Relaxed structures: Ru

Biaxial strain was applied to pure Ru in the (10-10) plane. Positive strain is tensile. The atoms and the rest of the lattice relaxed, so that the only stress is the imposed one.

Ru (P63/mmc), -3% biaxial strain in the (10-10) plane, relaxed in PBE (VASP):
{"group": "Cmcm", "cell": {"a": 2.638, "b": 4.81, "c": 4.166}, "sites": [["Ru", "4c", 0, 0.336, 0.75]]}

Ru (P63/mmc), -1.5% biaxial strain in the (10-10) plane, relaxed in PBE (VASP):
{"group": "Cmcm", "cell": {"a": 2.679, "b": 4.758, "c": 4.231}, "sites": [["Ru", "4c", 0, 0.3348, 0.75]]}

Ru (P63/mmc), +1.5% biaxial strain in the (10-10) plane, relaxed in PBE (VASP):
{"group": "Cmcm", "cell": {"a": 2.76, "b": 4.667, "c": 4.359}, "sites": [["Ru", "4c", 0, 0.332, 0.75]]}

Ru (P63/mmc), +3% biaxial strain in the (10-10) plane, relaxed in PBE (VASP):
{"group": "Cmcm", "cell": {"a": 2.801, "b": 4.629, "c": 4.424}, "sites": [["Ru", "4c", 0, 0.3311, 0.75]]}

Ru (P63/mmc), +3% biaxial strain in the (10-10) plane, other dimensions held, relaxed in PBE (VASP):
{"group": "Cmcm", "cell": {"a": 2.801, "b": 4.71, "c": 4.424}, "sites": [["Ru", "4c", 0, 0.3319, 0.75]]}
